Relaxed structures: BiTaTe4

Films of BiTaTe4 with (100) faces were cut to different thicknesses. Each has the bulk's composition, and bare surfaces. Indices refer to the conventional cell of the ordered crystal (Pmn21). The in-plane lattice was held at the bulk's, and all atoms relaxed.

The (100) surface of BiTaTe4 (Pmn21), 3.9 Å film, relaxed in PBEsol (GPAW):
12
Lattice="7.4704 0 0 0 12.8418 0 0 0 14.9453" pbc="T T F"
Te 2.379 1.436 6.048
Te 0.786 7.792 6.048
Te 6.692 11.28 5.962
Te 5.1 4.79 6.127
Ta 0.791 12.748 7.432
Bi 4.537 12.739 7.432
Bi 2.934 6.318 7.513
Ta 6.679 6.327 7.513
Te 2.371 11.211 8.818
Te 6.684 1.371 8.897
Te 5.091 7.857 8.897
Te 0.778 4.859 8.983

The (100) surface of BiTaTe4 (Pmn21), 5.8 Å film, relaxed in PBEsol (GPAW):
18
Lattice="7.4704 0 0 0 12.8418 0 0 0 16.8906" pbc="T T F"
Te 4.484 5.106 6.036
Te 1.159 7.561 6.066
Te 7.26 11.083 6.349
Bi 4.689 12.592 6.791
Te 2.108 1.595 7.085
Ta 6.551 6.347 7.063
Te 6.086 1.881 8.445
Te 0.389 4.409 8.445
Bi 3.05 6.411 8.445
Te 5.367 8.375 8.445
Te 2.825 10.89 8.445
Ta 0.426 12.558 8.445
Te 2.108 1.595 9.805
Ta 6.551 6.347 9.828
Bi 4.689 12.592 10.1
Te 7.26 11.083 10.542
Te 1.159 7.561 10.825
Te 4.484 5.106 10.854

The (100) surface of BiTaTe4 (Pmn21), 7.8 Å film, relaxed in PBEsol (GPAW):
24
Lattice="7.4704 0 0 0 12.8418 0 0 0 18.8359" pbc="T T F"
Te 1.101 7.388 5.548
Te 4.884 4.972 5.66
Te 7.022 11.198 6.545
Te 1.948 1.732 6.733
Bi 4.463 0.044 6.99
Ta 6.729 6.239 6.956
Bi 2.989 6.268 7.74
Ta 0.762 12.757 8.262
Te 5.519 8.079 8.366
Te 0.482 4.531 8.527
Te 2.97 11.103 8.722
Te 6.053 1.576 8.868
Te 1.417 7.997 9.968
Te 4.501 4.682 10.114
Te 6.989 10.952 10.309
Te 1.952 1.658 10.47
Ta 6.708 6.336 10.573
Bi 4.482 12.689 11.096
Bi 3.007 6.465 11.846
Ta 0.741 12.66 11.88
Te 5.522 8.153 12.103
Te 0.448 4.777 12.291
Te 2.586 11.393 13.176
Te 6.37 0.967 13.288
